Relaxed structures: TiCuGeSi

Films of TiCuGeSi were cut with (100) or (101) faces. Each has the bulk's composition, and bare surfaces. Indices refer to the conventional cell of the ordered crystal (P4/nmm). The in-plane lattice was held at the bulk's, and all atoms relaxed.

TiCuGeSi (P4/nmm), relaxed in r2SCAN:
{"group": "P4/nmm", "origin": 2, "cell": {"a": 3.607, "c": 8.724}, "sites": [["Cu", "2a", 0.25, 0.75, 0], ["Ge", "2c", 0.25, 0.25, 0.1921], ["Si", "2b", 0.25, 0.75, 0.5], ["Ti", "2c", 0.25, 0.25, 0.7265]]}

TiCuGeSi (P4/nmm), relaxed in PBEsol:
{"group": "P4/nmm", "origin": 2, "cell": {"a": 3.595, "c": 8.613}, "sites": [["Cu", "2a", 0.25, 0.75, 0], ["Ge", "2c", 0.25, 0.25, 0.1947], ["Si", "2b", 0.25, 0.75, 0.5], ["Ti", "2c", 0.25, 0.25, 0.7276]]}

The (100) surface of TiCuGeSi (P4/nmm), 10.8 Å film, relaxed in r2SCAN:
24
Lattice="3.6067 0 0 0 8.7239 0 0 0 21.9865" pbc="T T F"
Ge 1.803 7.141 6.24
Cu 0 0.003 6.487
Ti 1.803 2.398 6.628
Si 0 4.345 6.586
Cu 1.803 8.69 8.25
Ge 0 1.693 8.263
Si 1.803 4.388 8.263
Ti 0 6.348 8.296
Cu 0 0.02 10.092
Ti 1.803 2.365 10.105
Si 0 4.357 10.106
Ge 1.803 7.049 10.073
Ge 0 1.675 11.913
Si 1.803 4.366 11.88
Ti 0 6.358 11.881
Cu 1.803 8.704 11.895
Cu 0 0.034 13.737
Ti 1.803 2.376 13.691
Si 0 4.336 13.723
Ge 1.803 7.031 13.724
Si 1.803 4.379 15.4
Ti 0 6.326 15.359
Cu 1.803 8.721 15.499
Ge 0 1.583 15.746

The (100) surface of TiCuGeSi (P4/nmm), 10.8 Å film, relaxed in PBEsol:
24
Lattice="3.5946 0 0 0 8.6133 0 0 0 21.9865" pbc="T T F"
Ge 1.797 6.907 6.264
Cu 0 8.569 6.49
Ti 1.797 2.388 6.622
Si 0 4.356 6.576
Ge 0 1.684 8.248
Cu 1.797 8.568 8.231
Si 1.797 4.35 8.277
Ti 0 6.296 8.352
Cu 0 0.021 10.077
Ti 1.797 2.323 10.086
Si 0 4.304 10.108
Ge 1.797 6.95 10.1
Ge 0 1.664 11.887
Si 1.797 4.309 11.878
Ti 0 6.29 11.901
Cu 1.797 8.593 11.91
Ti 1.797 2.317 13.635
Si 0 4.263 13.709
Ge 1.797 6.929 13.739
Cu 0 0.046 13.756
Si 1.797 4.258 15.411
Ti 0 6.225 15.365
Cu 1.797 0.044 15.497
Ge 0 1.707 15.723

The (101) surface of TiCuGeSi (P4/nmm), 10.0 Å film, relaxed in r2SCAN:
24
Lattice="9.44 0 0 0 3.6067 0 0 0 22.5851" pbc="T T F"
Ge 7.361 0 6.318
Cu 8.676 1.803 7.081
Si 3.906 0 7.243
Ti 5.836 1.803 7.948
Ti 1.481 0 8.118
Cu 7.961 0 8.74
Si 3.325 1.803 8.773
Ge 0.109 1.803 9.346
Ge 5.742 0 9.83
Si 2.626 0 10.495
Cu 7.337 1.803 10.461
Ti 0.094 0 11.289
Ti 4.445 1.803 11.296
Cu 6.642 0 12.125
Si 1.913 1.803 12.09
Ge 8.237 1.803 12.755
Ge 4.43 0 13.239
Si 1.214 0 13.812
Cu 6.019 1.803 13.845
Ti 3.058 1.803 14.467
Ti 8.143 0 14.637
Si 0.633 1.803 15.343
Cu 5.303 0 15.504
Ge 6.618 1.803 16.267

The (101) surface of TiCuGeSi (P4/nmm), 10.0 Å film, relaxed in PBEsol:
24
Lattice="9.3333 0 0 0 3.5946 0 0 0 22.5851" pbc="T T F"
Ge 7.284 0 6.353
Cu 8.63 1.797 7.114
Si 3.918 0 7.254
Ti 5.818 1.797 7.973
Ti 1.473 0 8.094
Cu 7.906 0 8.767
Si 3.302 1.797 8.78
Ge 0.169 1.797 9.381
Ge 5.67 0 9.829
Si 2.602 0 10.486
Cu 7.265 1.797 10.464
Ti 0.084 0 11.295
Ti 4.403 1.797 11.29
Cu 6.556 0 12.121
Si 1.886 1.797 12.099
Ge 8.151 1.797 12.756
Ge 4.319 0 13.204
Si 1.186 0 13.805
Cu 5.915 1.797 13.818
Ti 3.015 1.797 14.491
Ti 8.004 0 14.612
Si 0.57 1.797 15.331
Cu 5.191 0 15.472
Ge 6.537 1.797 16.232
